Monoclinic Hf2SSe3 from first principles

The starting structure is that of HfSe2 (P-3m1), with 1/4 of the Se replaced by S in one ordered arrangement.

Method
The geometry is from r2SCAN+D3(BJ) (VASP, 450 eV cutoff) under symmetry constraints. Single-point runs followed with the hybrid HSE06@PBE (GPAW). Values from rev-vdW-DF2 (VASP) follow a separate relaxation.

Computing times, on virtual CPUs of a shared Intel Xeon server
Method | k-points | One run
r2SCAN+D3(BJ) (VASP) | 5×7×4 | not given
r2SCAN+D3(BJ) (GPAW) | 5×7×4 | 2.3 min on 4 CPUs
rev-vdW-DF2 (VASP) | 5×7×4 | not given
r2SCAN+rVV10 (VASP) | 5×7×4 | not given
HSE06@PBE (GPAW) | 3×4×3 | 1.8 min on 2 CPUs
One run is the wall time to compute the 6-atom cell from scratch, at fixed geometry with those k-points, plus any analysis of its bands, orbitals and charges, which differs between methods.

The formation energy's elemental references include the S8 molecule.

Structure
The crystal is monoclinic, Pm (No. 6), with a = 6.139 Å, b = 3.715 Å, c = 6.425 Å, β = 90.1°. Its sites are S 1b (0.769, 1/2, 0.832); Se 1b (0.249, 1/2, 0.167), 1a (0.253, 0, 0.667), 1a (0.741, 0, 1/3); Hf 1a (0.992, 0, 0.997), 1b (0.996, 1/2, 0.503).

Stability
At 0 K, the machine-learned potential MACE-MPA-0+D3(BJ) finds no imaginary vibration in a supercell of 48 atoms.

Properties
Property | Method and value
Band gap (eV) | r2SCAN+D3(BJ) gives 0.84, HSE06@PBE gives 1.30, rev-vdW-DF2 gives 0.38
Formation energy (eV/atom) | r2SCAN+D3(BJ) gives −1.645, rev-vdW-DF2 gives −1.441
Volume per atom (Å³) | r2SCAN+D3(BJ) gives 24.42, rev-vdW-DF2 gives 24.17
Harmonic-mean electron mass (m_e) | r2SCAN+D3(BJ) gives 0.496, rev-vdW-DF2 gives 0.425

In r2SCAN+D3(BJ) the gap is indirect; the valence edge is mainly Se p; the conduction edge is mainly Hf d.

Experiment
The measured band gap is 1.349 eV at 300 K (Lin et al., 2022; on samples of about this composition whose sites are disordered), while HSE06@PBE gives 1.30 eV.